Relaxed structures: Cd4S2SeTe

Films of Cd4S2SeTe with (010) faces were cut to different thicknesses. Each has the bulk's composition, and bare surfaces. Indices refer to the conventional cell of the ordered crystal (Cm). The in-plane lattice was held at the bulk's, and all atoms relaxed.

The (010) surface of Cd4S2SeTe (Cm), 4.3 Å film, relaxed in r2SCAN (VASP):
16
Lattice="14.1227 0.0048 0 -0.0228 7.4686 0 0 0 15.1472" pbc="T T F"
Te 13.043 6.206 5.771
Se 2.644 1.251 6.274
S 9.464 1.232 6.52
S 6.079 6.255 6.686
Cd 0.15 0.927 6.941
Cd 10.639 6.599 7.087
Cd 3.685 6.571 7.271
Cd 7.221 0.853 7.508
Cd 0.148 4.585 7.639
Cd 10.758 2.839 7.876
Cd 3.589 2.862 8.06
Cd 7.2 4.664 8.206
S 13.152 2.523 8.461
S 2.391 4.964 8.627
Se 9.694 4.988 8.873
Te 5.994 2.469 9.376

The (010) surface of Cd4S2SeTe (Cm), 4.3 Å film, relaxed in PBEsol (VASP):
16
Lattice="14.0033 0.0001 0 -0.0251 7.4047 0 0 0 15.1472" pbc="T T F"
Te 12.933 6.17 5.785
Se 2.622 1.217 6.269
S 9.385 1.198 6.508
S 6.023 6.22 6.676
Cd 0.147 0.941 6.961
Cd 10.547 6.521 7.105
Cd 3.649 6.494 7.288
Cd 7.162 0.86 7.516
Cd 0.148 4.562 7.631
Cd 10.663 2.791 7.859
Cd 3.558 2.818 8.043
Cd 7.136 4.643 8.186
S 13.038 2.518 8.471
S 2.371 4.9 8.64
Se 9.612 4.92 8.878
Te 5.944 2.467 9.362

The (010) surface of Cd4S2SeTe (Cm), 6.4 Å film, relaxed in r2SCAN (VASP):
24
Lattice="14.1227 0.0048 0 -0.0228 7.4686 0 0 0 17.2944" pbc="T T F"
Te 13.268 5.877 6.115
Se 2.551 1.509 6.339
S 6.06 6.186 6.436
S 9.733 1.279 6.459
Cd 7.351 0.795 6.834
Cd 0.12 0.863 6.913
Cd 10.722 6.534 6.883
Cd 3.703 6.756 6.951
Cd 10.473 2.38 8.647
S 13.131 2.371 8.647
Te 6.06 2.5 8.647
Cd 3.198 2.657 8.647
Se 9.558 4.948 8.647
Cd 14.049 4.861 8.647
S 2.571 5.175 8.647
Cd 6.844 5.194 8.647
Cd 3.703 6.756 10.344
Cd 0.12 0.863 10.382
Cd 10.722 6.534 10.411
Cd 7.351 0.795 10.461
S 9.733 1.279 10.836
S 6.06 6.186 10.858
Se 2.551 1.509 10.955
Te 13.268 5.877 11.18

The (010) surface of Cd4S2SeTe (Cm), 6.4 Å film, relaxed in PBEsol (VASP):
24
Lattice="14.0033 0.0001 0 -0.0251 7.4047 0 0 0 17.2944" pbc="T T F"
Te 13.155 5.826 6.134
Se 2.532 1.498 6.346
S 6.003 6.124 6.446
S 9.65 1.267 6.466
Cd 7.289 0.778 6.87
Cd 0.119 0.857 6.946
Cd 10.632 6.477 6.916
Cd 3.668 6.7 6.983
Cd 10.385 2.335 8.647
S 13.016 2.366 8.647
Te 6.007 2.489 8.647
Cd 3.171 2.616 8.647
Cd 13.931 4.834 8.647
Se 9.471 4.885 8.647
S 2.546 5.114 8.647
Cd 6.786 5.164 8.647
Cd 0.119 0.857 10.349
Cd 3.668 6.7 10.312
Cd 7.289 0.778 10.424
Cd 10.632 6.477 10.379
S 9.65 1.267 10.828
S 6.003 6.124 10.849
Se 2.532 1.498 10.948
Te 13.155 5.826 11.16

The (010) surface of Cd4S2SeTe (Cm), 8.6 Å film, relaxed in r2SCAN (VASP):
32
Lattice="14.1227 0.0048 0 -0.0228 7.4686 0 0 0 19.4416" pbc="T T F"
Te 13.252 5.999 5.915
Se 2.564 1.389 6.309
S 9.746 1.277 6.474
S 6.078 6.195 6.479
Cd 7.4 0.762 6.976
Cd 0.125 0.866 7.016
Cd 10.786 6.56 6.971
Cd 3.732 6.707 7.101
Cd 0.001 4.849 8.321
Cd 3.309 2.598 8.504
Cd 10.5 2.456 8.571
S 13.137 2.469 8.625
Cd 6.917 5.142 8.597
Se 9.596 5.003 8.707
S 2.587 5.056 8.666
Te 6.122 2.457 8.783
Se 2.546 1.266 10.734
Te 13.172 6.194 10.659
S 9.66 1.324 10.775
Cd 13.99 1.41 10.845
S 6.064 6.201 10.817
Cd 3.427 6.188 10.871
Cd 10.359 6.335 10.937
Cd 7.073 1.117 11.121
Cd 10.805 2.975 12.341
Cd 7.175 4.602 12.426
Cd 3.736 2.823 12.47
Cd 0.327 4.494 12.466
S 13.15 2.463 12.962
S 2.673 5.009 12.967
Se 9.614 5.126 13.133
Te 6.203 2.263 13.527

The (010) surface of Cd4S2SeTe (Cm), 8.6 Å film, relaxed in PBEsol (VASP):
32
Lattice="14.0033 0.0001 0 -0.0251 7.4047 0 0 0 19.4416" pbc="T T F"
Te 13.137 5.949 5.943
Se 2.542 1.372 6.329
S 9.663 1.268 6.493
S 6.023 6.138 6.5
Cd 7.339 0.751 7.017
Cd 10.694 6.505 7.006
Cd 0.124 0.856 7.06
Cd 3.7 6.648 7.142
Cd -0.005 4.817 8.332
Cd 3.285 2.564 8.515
Cd 10.408 2.417 8.588
S 13.02 2.454 8.638
Cd 6.86 5.108 8.61
Se 9.515 4.947 8.72
S 2.559 4.999 8.675
Te 6.072 2.444 8.796
Te 13.061 6.146 10.645
Se 2.525 1.245 10.722
S 9.573 1.297 10.767
Cd 13.874 1.406 10.832
S 6.006 6.156 10.804
Cd 3.394 6.12 10.854
Cd 10.274 6.267 10.927
Cd 7.009 1.115 11.109
Cd 10.715 2.946 12.3
Cd 3.705 2.803 12.435
Cd 0.324 4.453 12.425
Cd 7.113 4.558 12.381
S 13.038 2.436 12.942
S 2.649 4.97 12.949
Se 9.531 5.074 13.112
Te 6.148 2.247 13.499

The (010) surface of Cd4S2SeTe (Cm), 10.7 Å film, relaxed in r2SCAN (VASP):
40
Lattice="14.1227 0.0048 0 -0.0228 7.4686 0 0 0 21.5887" pbc="T T F"
Te 13.309 5.948 5.979
Se 2.559 1.435 6.338
S 9.819 1.26 6.481
S 6.089 6.175 6.454
Cd 7.455 0.727 6.827
Cd 0.139 0.851 7.027
Cd 10.821 6.525 6.953
Cd 3.761 6.753 7.065
Cd 0.027 4.838 8.42
Te 6.125 2.494 8.522
Cd 10.512 2.414 8.633
S 13.142 2.454 8.636
Cd 3.305 2.618 8.563
Se 9.581 4.948 8.634
S 2.616 5.092 8.648
Cd 6.897 5.176 8.634
Cd 7.094 1.184 10.794
S 9.687 1.237 10.794
Se 2.547 1.342 10.794
Cd 14.005 1.382 10.794
Te 13.228 6.124 10.794
Cd 10.412 6.247 10.794
Cd 3.42 6.253 10.794
S 6.041 6.28 10.794
S 2.616 5.092 12.94
Cd 10.512 2.414 12.956
S 13.142 2.454 12.953
Cd 3.305 2.618 13.026
Se 9.581 4.948 12.955
Cd 6.897 5.176 12.954
Te 6.125 2.494 13.067
Cd 0.027 4.838 13.169
Cd 3.761 6.753 14.524
Cd 0.139 0.851 14.562
Cd 10.821 6.525 14.636
Cd 7.455 0.727 14.762
S 9.819 1.26 15.108
S 6.089 6.175 15.134
Se 2.559 1.435 15.251
Te 13.309 5.948 15.61

The (010) surface of Cd4S2SeTe (Cm), 10.7 Å film, relaxed in PBEsol (VASP):
40
Lattice="14.0033 0.0001 0 -0.0251 7.4047 0 0 0 21.5887" pbc="T T F"
Te 13.195 5.899 6.021
Se 2.537 1.42 6.367
S 9.738 1.249 6.51
S 6.034 6.114 6.488
Cd 7.396 0.711 6.881
Cd 10.728 6.469 7.003
Cd 0.137 0.844 7.083
Cd 3.729 6.697 7.118
Cd 0.024 4.811 8.445
Te 6.075 2.478 8.544
Cd 3.281 2.587 8.581
Cd 10.424 2.375 8.656
S 13.026 2.442 8.66
Se 9.497 4.89 8.657
S 2.59 5.038 8.67
Cd 6.84 5.14 8.659
Cd 7.033 1.17 10.794
S 9.601 1.216 10.794
Se 2.525 1.327 10.794
Cd 13.884 1.37 10.794
Te 13.113 6.074 10.794
Cd 3.384 6.197 10.794
S 5.982 6.228 10.794
Cd 10.323 6.187 10.794
Cd 10.424 2.375 12.933
S 13.026 2.442 12.929
Se 9.497 4.89 12.932
S 2.59 5.038 12.919
Cd 6.84 5.14 12.93
Te 6.075 2.478 13.045
Cd 3.281 2.587 13.008
Cd 0.024 4.811 13.144
Cd 0.137 0.844 14.506
Cd 3.729 6.697 14.471
Cd 10.728 6.469 14.586
Cd 7.396 0.711 14.708
S 9.738 1.249 15.079
S 6.034 6.114 15.1
Se 2.537 1.42 15.222
Te 13.195 5.899 15.568
